Relaxed structures: NpAsS

One point defect at a time was put into NpAsS: S-on-As antisite; As interstitial; H interstitial. The perfect cell has 24 atoms. In each cell the atoms and the lattice relaxed.

NpAsS (P4/nmm), spin-polarized, relaxed in PBEsol:
{"group": "P4/nmm", "origin": 2, "cell": {"a": 3.803, "c": 7.93}, "sites": [["As", "2a", 0.25, 0.75, 0], ["Np", "2c", 0.25, 0.25, 0.2937], ["S", "2c", 0.25, 0.25, 0.6391]]}

A neutral S-on-As antisite in NpAsS (P4/nmm), 24-atom cell, spin-polarized, relaxed in PBEsol:
{"group": "I-4m2", "cell": {"a": 7.611, "c": 15.781}, "sites": [["As", "2b", 0, 0, 0.5], ["As", "4f", 0, 0.5, 0.0008], ["As", "8g", 0.2463, 0.2463, 0.5], ["Np", "8i", 0, 0.2486, 0.8559], ["Np", "8i", 0, 0.2492, 0.3523], ["S", "2a", 0, 0, 0], ["S", "8i", 0, 0.2499, 0.1794], ["S", "8i", 0, 0.2509, 0.6811]]}

A neutral As interstitial in NpAsS (P4/nmm), 24-atom cell, spin-polarized, relaxed in PBEsol:
25
Lattice="0 7.8118 0 -7.717 0 0.0486 3.8064 3.9059 7.9645" pbc="T T T"
As -5.808 1.953 0.041
As -1.931 1.953 0.04
Np -5.847 3.959 2.317
Np -2.062 4.017 2.293
Np -2.062 7.701 2.293
Np -5.847 7.759 2.317
As -0.254 1.953 2.466
S -3.708 1.953 2.754
S -3.967 5.859 2.897
S -0.075 5.859 2.856
S 1.601 1.953 3.857
S -2.045 3.888 5.068
S -2.045 7.83 5.068
S 1.853 4.164 5.222
S 1.853 7.553 5.222
Np -0.137 5.859 5.63
Np -4.024 9.765 5.573
Np -3.902 5.859 5.707
Np -0.198 9.765 5.7
As 3.758 7.864 7.918
As 1.806 9.765 7.893
As 3.758 11.665 7.918
As -0.129 3.914 7.959
As -0.129 7.803 7.959
As -2.075 9.765 7.956

A neutral H interstitial in NpAsS (P4/nmm), 24-atom cell, spin-polarized, relaxed in PBEsol:
{"group": "I-4m2", "cell": {"a": 7.627, "c": 15.769}, "sites": [["As", "2a", 0, 0, 0], ["As", "2b", 0, 0, 0.5], ["As", "4f", 0, 0.5, 0.0011], ["As", "8g", 0.249, 0.249, 0], ["H", "2c", 0, 0.5, 0.25], ["Np", "8i", 0, 0.254, 0.6459], ["Np", "8i", 0, 0.2589, 0.1509], ["S", "8i", 0, 0.2349, 0.3236], ["S", "8i", 0, 0.2466, 0.8194]]}
